Relaxed structures: Nb3B2

The amount of Pb in Nb3B2 was varied, by putting it in place of one Nb atom (12-fold site) in cells of 40, 20 and 10 atoms. In each cell the atoms and the lattice relaxed.

Nb3B2 (P4/mbm), relaxed in GAM (VASP):
{"group": "P4/mbm", "cell": {"a": 6.156, "c": 3.255}, "sites": [["B", "4g", 0.1098, 0.3902, 0], ["Nb", "2a", 0, 0, 0], ["Nb", "4h", 0.1756, 0.6756, 0.5]]}

Pb substituting for Nb (12-fold site) in Nb3B2 (P4/mbm), 4.17% Pb, relaxed in r2SCAN (our DFT code):
{"group": "I4/m", "cell": {"a": 8.802, "c": 13.239}, "sites": [["B", "8h", 0.1442, 0.7509, 0.5], ["B", "8h", 0.1516, 0.7369, 0], ["B", "16i", 0.1442, 0.7494, 0.2502], ["Nb", "2b", 0, 0, 0.5], ["Nb", "4c", 0, 0.5, 0], ["Nb", "4d", 0, 0.5, 0.25], ["Nb", "4e", 0, 0, 0.2481], ["Nb", "16i", 0.0707, 0.2487, 0.3748], ["Nb", "16i", 0.0756, 0.2547, 0.1271], ["Pb", "2a", 0, 0, 0]]}

Pb substituting for Nb (12-fold site) in Nb3B2 (P4/mbm), 4.17% Pb, relaxed in PBEsol (our DFT code):
{"group": "I4/m", "cell": {"a": 8.746, "c": 13.132}, "sites": [["B", "8h", 0.1437, 0.7509, 0.5], ["B", "8h", 0.1509, 0.7372, 0], ["B", "16i", 0.1437, 0.7495, 0.2501], ["Nb", "2b", 0, 0, 0.5], ["Nb", "4c", 0, 0.5, 0], ["Nb", "4d", 0, 0.5, 0.25], ["Nb", "4e", 0, 0, 0.2483], ["Nb", "16i", 0.0706, 0.2488, 0.3748], ["Nb", "16i", 0.0753, 0.2545, 0.1271], ["Pb", "2a", 0, 0, 0]]}

Pb substituting for Nb (12-fold site) in Nb3B2 (P4/mbm), 4.17% Pb, relaxed in GAM (VASP):
{"group": "I4/m", "cell": {"a": 8.725, "c": 13.066}, "sites": [["B", "8h", 0.1393, 0.751, 0.5], ["B", "8h", 0.1457, 0.7404, 0], ["B", "16i", 0.1398, 0.7497, 0.2499], ["Nb", "2b", 0, 0, 0.5], ["Nb", "4c", 0, 0.5, 0], ["Nb", "4d", 0, 0.5, 0.25], ["Nb", "4e", 0, 0, 0.2482], ["Nb", "16i", 0.0738, 0.249, 0.3748], ["Nb", "16i", 0.0774, 0.2539, 0.1264], ["Pb", "2a", 0, 0, 0]]}

Pb substituting for Nb (12-fold site) in Nb3B2 (P4/mbm), 4.17% Pb, relaxed in r2SCAN+SOC (our DFT code):
{"group": "I4/m", "cell": {"a": 8.802, "c": 13.236}, "sites": [["B", "8h", 0.1442, 0.7509, 0.5], ["B", "8h", 0.1517, 0.7367, 0], ["B", "16i", 0.1442, 0.7494, 0.2502], ["Nb", "2b", 0, 0, 0.5], ["Nb", "4c", 0, 0.5, 0], ["Nb", "4d", 0, 0.5, 0.25], ["Nb", "4e", 0, 0, 0.2481], ["Nb", "16i", 0.0706, 0.2487, 0.3748], ["Nb", "16i", 0.0756, 0.2546, 0.127], ["Pb", "2a", 0, 0, 0]]}

Pb substituting for Nb (12-fold site) in Nb3B2 (P4/mbm), 4.17% Pb, relaxed in HSE06 (our DFT code):
{"group": "I4/m", "cell": {"a": 8.762, "c": 13.192}, "sites": [["B", "8h", 0.1437, 0.7509, 0.5], ["B", "8h", 0.1511, 0.7373, 0], ["B", "16i", 0.1436, 0.7493, 0.2502], ["Nb", "2b", 0, 0, 0.5], ["Nb", "4c", 0, 0.5, 0], ["Nb", "4d", 0, 0.5, 0.25], ["Nb", "4e", 0, 0, 0.2478], ["Nb", "16i", 0.071, 0.2486, 0.3749], ["Nb", "16i", 0.0759, 0.2549, 0.127], ["Pb", "2a", 0, 0, 0]]}

Pb substituting for Nb (12-fold site) in Nb3B2 (P4/mbm), 8.33% Pb, relaxed in r2SCAN (our DFT code):
{"group": "I4/m", "cell": {"a": 8.832, "c": 6.648}, "sites": [["B", "8h", 0.1437, 0.7503, 0.5], ["B", "8h", 0.1509, 0.7377, 0], ["Nb", "2b", 0, 0, 0.5], ["Nb", "4c", 0, 0.5, 0], ["Nb", "16i", 0.0746, 0.2536, 0.2541], ["Pb", "2a", 0, 0, 0]]}

Pb substituting for Nb (12-fold site) in Nb3B2 (P4/mbm), 8.33% Pb, relaxed in PBEsol (our DFT code):
{"group": "I4/m", "cell": {"a": 8.776, "c": 6.593}, "sites": [["B", "8h", 0.1433, 0.7502, 0.5], ["B", "8h", 0.1501, 0.7382, 0], ["Nb", "2b", 0, 0, 0.5], ["Nb", "4c", 0, 0.5, 0], ["Nb", "16i", 0.0743, 0.2535, 0.254], ["Pb", "2a", 0, 0, 0]]}

Pb substituting for Nb (12-fold site) in Nb3B2 (P4/mbm), 8.33% Pb, relaxed in GAM (VASP):
{"group": "I4/m", "cell": {"a": 8.753, "c": 6.55}, "sites": [["B", "8h", 0.1391, 0.2498, 0.5], ["B", "8h", 0.1446, 0.2587, 0], ["Nb", "2b", 0, 0, 0.5], ["Nb", "4c", 0, 0.5, 0], ["Nb", "16i", 0.0767, 0.747, 0.2528], ["Pb", "2a", 0, 0, 0]]}

Pb substituting for Nb (12-fold site) in Nb3B2 (P4/mbm), 8.33% Pb, relaxed in r2SCAN+SOC (our DFT code):
{"group": "I4/m", "cell": {"a": 8.831, "c": 6.646}, "sites": [["B", "8h", 0.1437, 0.7503, 0.5], ["B", "8h", 0.151, 0.7374, 0], ["Nb", "2b", 0, 0, 0.5], ["Nb", "4c", 0, 0.5, 0], ["Nb", "16i", 0.0745, 0.2535, 0.2539], ["Pb", "2a", 0, 0, 0]]}

Pb substituting for Nb (12-fold site) in Nb3B2 (P4/mbm), 8.33% Pb, relaxed in HSE06 (our DFT code):
{"group": "I4/m", "cell": {"a": 8.79, "c": 6.624}, "sites": [["B", "8h", 0.1433, 0.7503, 0.5], ["B", "8h", 0.1501, 0.7379, 0], ["Nb", "2b", 0, 0, 0.5], ["Nb", "4c", 0, 0.5, 0], ["Nb", "16i", 0.0751, 0.2538, 0.2541], ["Pb", "2a", 0, 0, 0]]}

Pb substituting for Nb (12-fold site) in Nb3B2 (P4/mbm), 16.7% Pb, relaxed in r2SCAN (our DFT code):
{"group": "P4/m", "cell": {"a": 6.242, "c": 3.405}, "sites": [["B", "4j", 0.1125, 0.4166, 0], ["Nb", "1c", 0.5, 0.5, 0], ["Nb", "4k", 0.1798, 0.668, 0.5], ["Pb", "1a", 0, 0, 0]]}

Pb substituting for Nb (12-fold site) in Nb3B2 (P4/mbm), 16.7% Pb, relaxed in PBEsol (our DFT code):
{"group": "P4/m", "cell": {"a": 6.201, "c": 3.378}, "sites": [["B", "4j", 0.1129, 0.415, 0], ["Nb", "1c", 0.5, 0.5, 0], ["Nb", "4k", 0.18, 0.6683, 0.5], ["Pb", "1a", 0, 0, 0]]}

Pb substituting for Nb (12-fold site) in Nb3B2 (P4/mbm), 16.7% Pb, relaxed in GAM (VASP):
{"group": "P4/m", "cell": {"a": 6.176, "c": 3.347}, "sites": [["B", "4j", 0.1144, 0.4038, 0], ["Nb", "1c", 0.5, 0.5, 0], ["Nb", "4k", 0.1777, 0.6665, 0.5], ["Pb", "1a", 0, 0, 0]]}

Pb substituting for Nb (12-fold site) in Nb3B2 (P4/mbm), 16.7% Pb, relaxed in r2SCAN+SOC (our DFT code):
{"group": "P4/m", "cell": {"a": 6.24, "c": 3.404}, "sites": [["B", "4j", 0.1128, 0.4172, 0], ["Nb", "1c", 0.5, 0.5, 0], ["Nb", "4k", 0.1795, 0.6687, 0.5], ["Pb", "1a", 0, 0, 0]]}

Pb substituting for Nb (12-fold site) in Nb3B2 (P4/mbm), 16.7% Pb, relaxed in HSE06 (our DFT code):
{"group": "P4/m", "cell": {"a": 6.202, "c": 3.396}, "sites": [["B", "4j", 0.1129, 0.4154, 0], ["Nb", "1c", 0.5, 0.5, 0], ["Nb", "4k", 0.1796, 0.6673, 0.5], ["Pb", "1a", 0, 0, 0]]}

Pb substituting for Nb (12-fold site) in Nb3B2 (P4/mbm), 16.7% Pb, relaxed in LDA (SIESTA):
{"group": "P4/m", "cell": {"a": 6.173, "c": 3.362}, "sites": [["B", "4j", 0.1129, 0.4143, 0], ["Nb", "1c", 0.5, 0.5, 0], ["Nb", "4k", 0.1802, 0.667, 0.5], ["Pb", "1a", 0, 0, 0]]}
